Relaxed structures: Ni2GeNb

Films of Ni2GeNb with (100) faces were cut to different thicknesses. Each has the bulk's composition, and bare surfaces. Indices refer to the conventional cell of the ordered crystal (Pmmn). The in-plane lattice was held at the bulk's, and all atoms relaxed.

Ni2GeNb (Pmmn), relaxed in PBE (VASP):
{"group": "Pmmn", "origin": 2, "cell": {"a": 3.98, "b": 5.14, "c": 5.325}, "sites": [["Ge", "2b", 0.25, 0.75, 0.7545], ["Nb", "2a", 0.25, 0.25, 0.6083], ["Ni", "4e", 0.25, 0.5061, 0.1495]]}

The (100) surface of Ni2GeNb (Pmmn), 4.0 Å film, relaxed in PBE (VASP):
8
Lattice="5.1398 0 0 0 5.3273 0 0 0 14.9971" pbc="T T F"
Ge 3.855 4.141 6.331
Ni 0.026 0.861 6.479
Ni 2.544 0.861 6.479
Nb 1.285 3.238 6.844
Nb 3.855 2.089 8.153
Ni 2.596 4.467 8.518
Ni 5.114 4.467 8.518
Ge 1.285 1.186 8.666

The (100) surface of Ni2GeNb (Pmmn), 6.0 Å film, relaxed in PBE (VASP):
12
Lattice="5.1398 0 0 0 5.3273 0 0 0 16.9941" pbc="T T F"
Ge 3.855 3.978 6.229
Ni 2.613 0.847 6.542
Ni 5.097 0.847 6.542
Nb 1.285 3.235 6.821
Ge 1.285 1.171 8.497
Nb 3.855 2.122 8.497
Ni 2.65 4.534 8.497
Ni 5.06 4.534 8.497
Nb 1.285 3.235 10.173
Ni 2.613 0.847 10.452
Ni 5.097 0.847 10.452
Ge 3.855 3.978 10.765

The (100) surface of Ni2GeNb (Pmmn), 8.0 Å film, relaxed in PBE (VASP):
16
Lattice="5.1398 0 0 0 5.3273 0 0 0 18.9912" pbc="T T F"
Ge 3.855 3.988 6.304
Ni 2.606 0.796 6.532
Ni 5.104 0.796 6.532
Nb 1.285 3.218 6.755
Nb 3.855 2.088 8.443
Ge 1.285 1.241 8.491
Ni 0.001 4.497 8.512
Ni 2.569 4.497 8.512
Ni 2.571 0.831 10.48
Ni 5.139 0.831 10.48
Nb 1.285 3.239 10.548
Ge 3.855 4.087 10.501
Nb 3.855 2.109 12.236
Ni 0.036 4.532 12.459
Ni 2.534 4.532 12.459
Ge 1.285 1.339 12.687
